Relaxed structures: ZrSiC2

In ZrSiC2, every Zr atom was replaced by Ti or Hf. Each began in the structure of ZrSiC2, and the atoms and the lattice relaxed within its symmetry.

ZrSiC2 (P3m1), relaxed in PBEsol (VASP):
{"group": "P3m1", "cell": {"a": 3.316, "c": 11.055}, "sites": [["C", "1a", 0, 0, 0.2192], ["C", "1b", "1/3", "2/3", 0.0005], ["C", "1b", "1/3", "2/3", 0.4972], ["C", "1c", "2/3", "1/3", 0.7789], ["Si", "1a", 0, 0, 0.0518], ["Si", "1b", "1/3", "2/3", 0.8266], ["Zr", "1b", "1/3", "2/3", 0.2985], ["Zr", "1c", "2/3", "1/3", 0.5753]]}

TiSiC2 (P3m1), relaxed in PBEsol (VASP):
{"group": "P3m1", "cell": {"a": 3.191, "c": 10.507}, "sites": [["C", "1a", 0, 0, 0.2344], ["C", "1b", "1/3", "2/3", 0.0009], ["C", "1b", "1/3", "2/3", 0.4995], ["C", "1c", "2/3", "1/3", 0.7658], ["Si", "1a", 0, 0, 0.057], ["Si", "1b", "1/3", "2/3", 0.8176], ["Ti", "1b", "1/3", "2/3", 0.3048], ["Ti", "1c", "2/3", "1/3", 0.5681]]}

TiSiC2 (P3m1), held on the lattice of ZrSiC2, relaxed in PBEsol (VASP):
{"group": "P3m1", "cell": {"a": 3.316, "c": 11.056}, "sites": [["C", "1a", 0, 0, 0.2344], ["C", "1b", "1/3", "2/3", 0.0012], ["C", "1b", "1/3", "2/3", 0.4992], ["C", "1c", "2/3", "1/3", 0.7651], ["Si", "1a", 0, 0, 0.0582], ["Si", "1b", "1/3", "2/3", 0.8192], ["Ti", "1b", "1/3", "2/3", 0.3039], ["Ti", "1c", "2/3", "1/3", 0.5668]]}
